Relaxed structures: Nb3V

One point defect at a time was put into Nb3V: Nb vacancy (next to 8 Nb); Nb vacancy (next to 4 Nb and 4 V). The perfect cell has 32 atoms. Its lattice was held, and the atoms relaxed.

Nb3V (Fm-3m), relaxed in r2SCAN (VASP):
{"group": "Fm-3m", "cell": {"a": 6.463}, "sites": [["Nb", "4a", 0, 0, 0], ["Nb", "8c", 0.25, 0.25, 0.25], ["V", "4b", 0, 0, 0.5]]}

A neutral Nb vacancy (next to 8 Nb) in Nb3V (Fm-3m), 32-atom cell, relaxed in r2SCAN (VASP):
{"group": "Fm-3m", "cell": {"a": 12.926}, "sites": [["Nb", "4b", 0, 0, 0.5], ["Nb", "24d", 0, 0.25, 0.25], ["Nb", "32f", 0.116, 0.116, 0.116], ["Nb", "32f", 0.1286, 0.1286, 0.3714], ["V", "8c", 0.25, 0.25, 0.25], ["V", "24e", 0, 0, 0.2578]]}

A neutral Nb vacancy (next to 8 Nb) in Nb3V (Fm-3m), 32-atom cell, relaxed in PBEsol (Quantum ESPRESSO):
{"group": "Fm-3m", "cell": {"a": 12.806}, "sites": [["Nb", "4b", 0, 0, 0.5], ["Nb", "24d", 0, 0.25, 0.25], ["Nb", "32f", 0.1164, 0.1164, 0.1164], ["Nb", "32f", 0.1284, 0.1284, 0.3716], ["V", "8c", 0.25, 0.25, 0.25], ["V", "24e", 0, 0, 0.2575]]}

A neutral Nb vacancy (next to 4 Nb and 4 V) in Nb3V (Fm-3m), 32-atom cell, relaxed in r2SCAN (VASP):
{"group": "F-43m", "cell": {"a": 12.926}, "sites": [["Nb", "4b", 0, 0, 0.5], ["Nb", "4c", 0.25, 0.25, 0.25], ["Nb", "4d", 0.25, 0.25, 0.75], ["Nb", "16e", 0.1108, 0.1108, 0.1108], ["Nb", "16e", 0.1283, 0.1283, 0.6283], ["Nb", "24f", 0, 0, 0.2564], ["Nb", "24g", 0.0036, 0.25, 0.25], ["V", "16e", 0.1236, 0.1236, 0.8764], ["V", "16e", 0.1273, 0.1273, 0.3727]]}

A neutral Nb vacancy (next to 4 Nb and 4 V) in Nb3V (Fm-3m), 32-atom cell, relaxed in PBEsol (Quantum ESPRESSO):
{"group": "F-43m", "cell": {"a": 12.806}, "sites": [["Nb", "4b", 0, 0, 0.5], ["Nb", "4c", 0.25, 0.25, 0.25], ["Nb", "4d", 0.25, 0.25, 0.75], ["Nb", "16e", 0.1121, 0.1121, 0.1121], ["Nb", "16e", 0.1277, 0.1277, 0.6277], ["Nb", "24f", 0, 0, 0.2556], ["Nb", "24g", 0.0038, 0.25, 0.25], ["V", "16e", 0.1241, 0.1241, 0.8759], ["V", "16e", 0.1275, 0.1275, 0.3725]]}
